Relaxed structures from a DFT study of Ge on Zn's site in ZnInGaO4 (R3m)

They can include metastable forms and reference structures, such as a clean host or a free molecule. Learned potentials proposed many of the starting structures, and made any amorphous part.

A periodic cell (Ga9GeIn9O36Zn8, charge +2), relaxed in r2SCAN:
63
Lattice="-4.966 -8.6013 0 4.966 -8.6013 0 -1.6553 -4.7785 8.5883" pbc="T T T"
Ge -0.001 -17.203 0.05
Zn -3.269 -5.711 0.009
Zn -1.654 -2.916 0.011
O -0.003 -15.446 0.465
O -3.447 -9.481 0.474
O 3.441 -9.476 0.464
O 1.645 -6.685 0.545
O -1.662 -12.409 0.551
O 1.641 -12.417 0.557
O -0.014 -9.56 0.55
O -1.648 -6.688 0.558
O 0.002 -3.833 0.558
O 0.004 -17.206 2.378
O -1.616 -14.35 2.42
O 1.625 -14.349 2.442
O 3.308 -11.434 2.439
O 1.688 -8.627 2.423
Ga -1.65 -12.422 2.519
Ga 1.655 -12.423 2.535
O 0.01 -11.473 2.534
O -3.313 -11.436 2.463
Ga 0.002 -9.562 2.519
O -1.684 -8.615 2.461
Ga -1.655 -6.687 2.528
Ga 1.664 -6.695 2.507
O 0.004 -5.736 2.528
Ga -0.002 -3.824 2.528
Ga 0 -15.292 2.592
Ga -3.307 -9.559 2.607
Ga 3.312 -9.556 2.595
O -3.279 -15.309 4.443
O -1.628 -18.138 4.494
O -0.004 -15.326 4.492
O 1.712 -12.457 4.496
O -5.004 -12.42 4.491
O -1.676 -12.445 4.459
O -3.344 -9.537 4.509
O 0.006 -9.528 4.459
O -1.678 -6.66 4.491
In -0.005 -11.466 5.51
In 0.026 -5.749 5.497
In -0.005 -17.199 5.639
In -1.663 -14.337 5.559
In 1.632 -14.349 5.566
In -3.314 -11.472 5.56
In 3.311 -11.443 5.568
In -1.655 -8.596 5.562
In 1.652 -8.593 5.56
O -1.672 -16.236 6.622
O -3.339 -13.388 6.605
O 0.003 -13.373 6.603
O -4.976 -10.53 6.642
O -1.654 -10.514 6.589
O 1.651 -10.517 6.605
O -3.301 -7.626 6.643
O -0.007 -7.615 6.605
O -1.65 -4.781 6.809
Zn -1.664 -16.244 8.58
Zn -0.052 -13.35 8.564
Zn -3.279 -13.35 8.562
Zn -1.657 -10.514 8.556
Zn 1.6 -10.481 8.565
Zn -0.012 -7.686 8.562

A periodic cell (Ga25GeIn25O100Zn24, charge +2), relaxed in r2SCAN:
175
Lattice="-8.2766 -4.7785 8.5883 0 9.557 8.5883 -8.2766 4.7785 -8.5883" pbc="T T T"
Ge -8.276 4.779 -8.576
O -8.276 4.778 -6.154
Ga -9.927 3.825 -5.953
Ga -6.625 3.825 -5.952
Ga -8.276 6.685 -5.953
O -9.906 3.838 -4.054
O -6.649 3.839 -4.053
O -8.277 6.659 -4.054
In -13.239 1.916 -3.046
In -9.929 1.907 -2.988
In -6.625 1.906 -2.989
In -3.319 1.916 -3.045
In -11.591 4.785 -2.989
In -4.964 4.785 -2.989
In -9.939 7.646 -2.989
In -6.616 7.645 -2.988
In -8.279 10.508 -3.046
In -8.277 4.779 -2.906
O -11.597 2.862 -1.961
O -4.959 2.863 -1.96
O -8.277 8.612 -1.961
O -8.277 2.849 -1.929
O -9.948 5.743 -1.93
O -6.606 5.744 -1.929
Zn -13.193 0.025 -0.019
Zn -3.362 0.025 -0.017
Zn -14.852 2.9 -0.015
Zn -11.577 2.874 0.011
Zn -8.277 2.856 0.045
Zn -4.978 2.874 0.011
Zn -1.702 2.899 -0.017
Zn -9.942 5.74 0.044
Zn -6.612 5.74 0.044
Zn -8.277 8.589 0.011
Zn -9.937 11.413 -0.015
Zn -6.618 11.414 -0.019
O -13.25 1.908 0.561
O -9.943 1.896 0.564
O -6.612 1.895 0.565
O -3.304 1.908 0.561
O -11.607 4.779 0.564
O -8.277 4.779 0.562
O -4.947 4.779 0.565
O -9.942 7.663 0.564
O -6.613 7.663 0.564
O -8.277 10.522 0.561
Ga -11.589 -0.965 2.533
Ga -8.277 -0.956 2.527
Ga -4.964 -0.966 2.533
O -13.282 -0.026 2.453
O -9.94 -0.009 2.509
O -6.613 -0.009 2.51
O -3.271 -0.027 2.451
Ga -13.253 1.906 2.532
Ga -9.937 1.907 2.53
Ga -6.617 1.907 2.531
Ga -3.3 1.906 2.532
O -14.94 2.847 2.451
O -1.612 2.847 2.451
O -11.602 2.859 2.508
O -8.276 2.862 2.501
O -4.951 2.859 2.509
Ga -14.907 4.782 2.534
Ga -11.593 4.777 2.53
Ga -8.276 4.779 2.531
Ga -4.959 4.777 2.531
Ga -1.645 4.782 2.533
O -13.254 5.731 2.509
O -9.936 5.737 2.5
O -6.616 5.737 2.501
O -3.298 5.732 2.51
Ga -13.243 7.646 2.527
Ga -3.31 7.646 2.527
Ga -9.934 7.652 2.531
Ga -6.619 7.652 2.53
O -11.59 8.613 2.509
O -8.277 8.618 2.508
O -4.962 8.614 2.509
Ga -11.595 10.519 2.534
Ga -8.277 10.524 2.532
Ga -4.959 10.519 2.533
O -9.935 11.515 2.451
O -6.618 11.516 2.453
O -11.61 -0.942 4.481
O -8.278 -0.934 4.479
O -4.944 -0.942 4.481
O -13.27 1.898 4.472
O -9.938 1.915 4.474
O -6.618 1.915 4.475
O -3.284 1.896 4.472
O -14.9 4.754 4.481
O -11.588 4.774 4.475
O -8.278 4.78 4.472
O -4.967 4.774 4.475
O -1.656 4.753 4.481
O -13.225 7.636 4.478
O -9.928 7.649 4.475
O -6.627 7.649 4.474
O -3.33 7.636 4.479
O -11.566 10.527 4.481
O -8.278 10.544 4.472
O -4.989 10.526 4.481
In -8.277 -2.827 5.537
In -9.936 0.015 5.547
In -6.619 0.013 5.548
In -11.587 2.868 5.546
In -8.279 2.873 5.546
In -4.966 2.868 5.546
In -13.233 5.726 5.546
In -9.929 5.733 5.547
In -6.627 5.734 5.546
In -3.321 5.725 5.548
In -14.866 8.583 5.533
In -11.576 8.598 5.546
In -8.277 8.601 5.546
In -4.981 8.598 5.547
In -1.69 8.582 5.537
O -9.928 -1.912 6.614
O -6.626 -1.912 6.616
O -11.581 0.964 6.623
O -8.278 0.961 6.609
O -4.973 0.964 6.622
O -13.234 3.827 6.621
O -9.933 3.824 6.609
O -6.622 3.823 6.607
O -3.321 3.825 6.622
O -14.898 6.696 6.612
O -11.586 6.689 6.609
O -8.278 6.691 6.609
O -4.971 6.688 6.609
O -1.657 6.694 6.616
O -9.931 9.547 6.621
O -6.625 9.548 6.622
O -13.248 9.555 6.612
O -3.308 9.555 6.614
Zn -11.575 0.968 8.594
Zn -8.277 0.987 8.57
Zn -4.98 0.967 8.594
Zn -13.227 3.829 8.593
Zn -9.927 3.828 8.571
Zn -6.628 3.827 8.568
Zn -3.328 3.829 8.594
Zn -11.565 6.677 8.569
Zn -8.278 6.684 8.571
Zn -4.993 6.676 8.57
Zn -9.93 9.541 8.593
Zn -6.625 9.541 8.594
O -8.278 -3.035 9.056
O -15.043 8.685 9.054
O -1.511 8.686 9.055
O -9.908 -0.004 9.153
O -6.647 -0.003 9.153
O -11.576 2.875 9.154
O -8.277 2.879 9.159
O -4.98 2.876 9.154
O -9.926 5.731 9.159
O -6.631 5.729 9.159
O -13.237 5.758 9.152
O -3.32 5.758 9.153
O -11.605 8.585 9.152
O -8.278 8.588 9.154
O -4.951 8.583 9.153
O -8.276 0.976 11.136
Ga -8.277 2.88 11.123
O -9.93 3.825 11.131
O -6.623 3.824 11.134
Ga -9.922 5.729 11.124
Ga -6.632 5.728 11.123
O -11.571 6.681 11.134
O -8.277 6.688 11.131
O -4.983 6.679 11.136
O -8.279 2.902 13.111
O -9.905 5.719 13.112
O -6.653 5.719 13.11
O -8.277 4.779 15.371

A periodic cell (Ga9GeIn9O36Zn8, charge +2), relaxed in HSE06:
63
Lattice="-4.966 -8.6013 0 4.966 -8.6013 0 -1.6553 -4.7785 8.5883" pbc="T T T"
Zn -3.268 -5.722 0.001
Zn -1.645 -2.91 0.002
O -0.003 -15.481 0.449
O 3.473 -9.46 0.448
O -3.475 -9.463 0.457
O -1.666 -12.414 0.558
O 1.649 -12.421 0.557
O -0.014 -9.554 0.558
O -1.646 -6.69 0.565
O 1.645 -6.685 0.556
O 0.004 -3.832 0.565
O 0.002 -17.204 2.442
O -1.607 -14.354 2.428
O 1.616 -14.354 2.445
O 3.307 -11.424 2.444
O 1.696 -8.634 2.429
Ga -1.649 -12.421 2.524
Ga 1.654 -12.423 2.531
O 0.01 -11.474 2.534
O -3.314 -11.426 2.469
Ga 0.001 -9.564 2.524
O -1.694 -8.62 2.469
Ga -1.66 -6.69 2.528
Ga 1.668 -6.697 2.51
O 0.002 -5.735 2.534
Ga -0.003 -3.819 2.528
Ga -0.001 -15.302 2.619
Ga -3.32 -9.552 2.633
Ga 3.32 -9.55 2.62
O -3.277 -15.311 4.445
O -1.634 -18.14 4.513
O -0.005 -15.319 4.513
O 1.71 -12.455 4.496
O -5.004 -12.42 4.494
O -1.677 -12.441 4.463
O -3.338 -9.541 4.529
O 0.004 -9.53 4.463
O -1.678 -6.66 4.493
In -0.004 -11.466 5.507
In 0.03 -5.751 5.479
In -0.005 -17.2 5.64
In -1.663 -14.335 5.56
In 1.631 -14.347 5.562
In -3.315 -11.473 5.562
In 3.309 -11.442 5.563
In -1.653 -8.595 5.562
In 1.652 -8.595 5.56
O -1.674 -16.235 6.614
O -3.337 -13.39 6.591
O 0.001 -13.37 6.594
O -4.977 -10.53 6.629
O -1.651 -10.515 6.583
O 1.648 -10.517 6.595
O -3.3 -7.626 6.629
O -0.004 -7.616 6.591
O -1.653 -4.778 6.774
Zn -1.664 -16.242 8.577
Zn -3.285 -13.349 8.556
Zn -0.046 -13.346 8.56
Zn -1.658 -10.512 8.558
Zn 1.601 -10.49 8.561
Zn -0.015 -7.684 8.556
Ge -1.655 -4.779 8.575

A periodic cell (Ga9GeIn9O36Zn8, charge +1, net moment 1 μB), relaxed in HSE06:
63
Lattice="-4.966 -8.6013 0 4.966 -8.6013 0 -1.6553 -4.7785 8.5883" pbc="T T T"
Zn -3.27 -5.722 0.001
Zn -1.646 -2.91 0.002
O -0.004 -15.478 0.452
O -3.47 -9.466 0.462
O 3.47 -9.461 0.451
O -1.663 -12.416 0.554
O 1.649 -12.421 0.554
O -0.012 -9.555 0.554
O -1.645 -6.69 0.561
O 1.645 -6.685 0.551
O 0.004 -3.833 0.561
O -0.001 -17.202 2.424
O -1.611 -14.352 2.428
O 1.615 -14.352 2.442
O 3.305 -11.424 2.441
O 1.692 -8.631 2.428
Ga -1.651 -12.421 2.523
Ga 1.654 -12.423 2.53
O 0.008 -11.473 2.531
O -3.315 -11.427 2.466
Ga 0 -9.562 2.523
O -1.693 -8.618 2.466
Ga -1.66 -6.688 2.528
Ga 1.667 -6.696 2.51
O 0.002 -5.735 2.533
Ga -0.004 -3.819 2.528
Ga -0.003 -15.3 2.617
Ga -3.32 -9.552 2.628
Ga 3.317 -9.55 2.617
O -3.279 -15.309 4.447
O -1.633 -18.14 4.512
O -0.005 -15.32 4.511
O 1.708 -12.454 4.493
O -5.004 -12.42 4.494
O -1.676 -12.44 4.463
O -3.339 -9.541 4.525
O 0.004 -9.531 4.463
O -1.678 -6.66 4.493
In -0.004 -11.466 5.511
In 0.029 -5.751 5.489
In -0.003 -17.2 5.642
In -1.663 -14.334 5.562
In 1.633 -14.346 5.567
In -3.314 -11.474 5.565
In 3.309 -11.444 5.568
In -1.652 -8.595 5.566
In 1.651 -8.595 5.563
O -1.673 -16.236 6.614
O -3.335 -13.391 6.595
O 0 -13.371 6.595
O -4.975 -10.53 6.63
O -1.651 -10.515 6.585
O 1.648 -10.516 6.595
O -3.3 -7.628 6.631
O -0.002 -7.618 6.595
O -1.651 -4.78 6.782
Zn -1.663 -16.243 8.576
Zn -3.285 -13.35 8.557
Zn -0.044 -13.348 8.56
Zn -1.657 -10.513 8.556
Zn 1.605 -10.491 8.56
Zn -0.013 -7.684 8.557
Ge -1.653 -4.78 8.582

A periodic cell (Ga9GeIn9O36Zn8, charge +2), relaxed in DD-RSH-CAM:
63
Lattice="-4.966 -8.6013 0 4.966 -8.6013 0 -1.6553 -4.7785 8.5883" pbc="T T T"
Zn -3.269 -5.726 0.003
Zn -1.642 -2.908 0.003
O -0.003 -15.499 0.452
O -3.492 -9.453 0.458
O 3.489 -9.45 0.451
O -1.669 -12.415 0.566
O 1.652 -12.423 0.565
O -0.015 -9.551 0.566
O -1.647 -6.69 0.572
O 1.645 -6.684 0.565
O 0.003 -3.832 0.572
O -1.603 -14.356 2.43
O 1.612 -14.356 2.446
O 3.307 -11.42 2.445
O 1.7 -8.636 2.431
O 0.003 -17.204 2.473
Ga -1.648 -12.421 2.525
Ga 1.654 -12.423 2.531
O 0.011 -11.475 2.527
O -3.315 -11.422 2.47
Ga 0.001 -9.565 2.525
O -1.698 -8.621 2.47
Ga -1.661 -6.689 2.528
Ga 1.669 -6.698 2.51
O 0.002 -5.735 2.529
Ga -0.004 -3.818 2.528
Ga -0.001 -15.308 2.628
Ga -3.324 -9.55 2.644
Ga 3.325 -9.548 2.629
O -3.277 -15.311 4.442
O -1.637 -18.141 4.517
O -0.006 -15.316 4.516
O 1.71 -12.456 4.494
O -5.005 -12.423 4.493
O -1.675 -12.441 4.46
O -3.336 -9.543 4.533
O 0.004 -9.531 4.46
O -1.676 -6.657 4.493
In -0.003 -11.466 5.504
In 0.034 -5.753 5.471
In -0.005 -17.199 5.635
In -1.662 -14.335 5.555
In 1.629 -14.348 5.555
In -3.314 -11.474 5.557
In 3.309 -11.44 5.556
In -1.653 -8.595 5.558
In 1.652 -8.595 5.556
O -1.673 -16.235 6.606
O -3.336 -13.391 6.58
O 0.001 -13.37 6.585
O -4.977 -10.53 6.619
O -1.65 -10.515 6.575
O 1.648 -10.517 6.586
O -3.301 -7.626 6.619
O -0.003 -7.616 6.58
O -1.656 -4.777 6.773
Zn -1.664 -16.243 8.581
Zn -3.289 -13.347 8.559
Zn -0.042 -13.344 8.565
Zn -1.658 -10.512 8.564
Zn 1.602 -10.494 8.565
Zn -0.019 -7.681 8.559
Ge -1.656 -4.778 8.558

A periodic cell (Ga9GeIn9O36Zn8, charge +1, net moment 1 μB), relaxed in DD-RSH-CAM:
63
Lattice="-4.966 -8.6013 0 4.966 -8.6013 0 -1.6553 -4.7785 8.5883" pbc="T T T"
Zn -3.272 -5.729 0.006
Zn -1.642 -2.904 0.005
O -0.004 -15.503 0.444
O 3.492 -9.449 0.443
O -3.491 -9.454 0.452
O -1.669 -12.418 0.564
O 1.654 -12.424 0.561
O -0.012 -9.55 0.564
O -1.646 -6.691 0.569
O 1.647 -6.686 0.564
O 0.005 -3.831 0.569
O -1.605 -14.356 2.43
O 1.61 -14.357 2.444
O 3.307 -11.417 2.443
O 1.698 -8.634 2.429
O 0 -17.202 2.495
Ga -1.651 -12.421 2.524
Ga 1.652 -12.422 2.526
O 0.007 -11.472 2.523
O -3.316 -11.419 2.465
Ga 0 -9.562 2.523
O -1.701 -8.621 2.466
Ga -1.662 -6.691 2.526
Ga 1.67 -6.698 2.511
O 0.001 -5.735 2.529
Ga -0.003 -3.816 2.525
Ga -0.004 -15.308 2.63
Ga -3.326 -9.548 2.644
Ga 3.324 -9.545 2.63
O -3.277 -15.311 4.444
O -1.64 -18.141 4.519
O -0.007 -15.313 4.519
O 1.705 -12.452 4.487
O -5.002 -12.419 4.488
O -1.676 -12.44 4.46
O -3.333 -9.544 4.534
O 0.004 -9.53 4.459
O -1.677 -6.662 4.489
In -0.004 -11.465 5.508
In 0.033 -5.753 5.468
In -0.005 -17.2 5.639
In -1.661 -14.336 5.564
In 1.628 -14.348 5.553
In -3.313 -11.472 5.563
In 3.308 -11.438 5.553
In -1.653 -8.598 5.563
In 1.654 -8.597 5.564
O -1.672 -16.237 6.613
O -3.335 -13.39 6.583
O 0.002 -13.368 6.589
O -4.976 -10.532 6.624
O -1.647 -10.517 6.582
O 1.647 -10.52 6.59
O -3.299 -7.627 6.623
O -0.003 -7.618 6.582
O -1.656 -4.777 6.753
Ge -1.653 -4.78 8.542
Zn -1.664 -16.243 8.586
Zn -3.291 -13.351 8.561
Zn -0.038 -13.347 8.567
Zn -1.656 -10.513 8.568
Zn 1.607 -10.498 8.567
Zn -0.016 -7.678 8.561
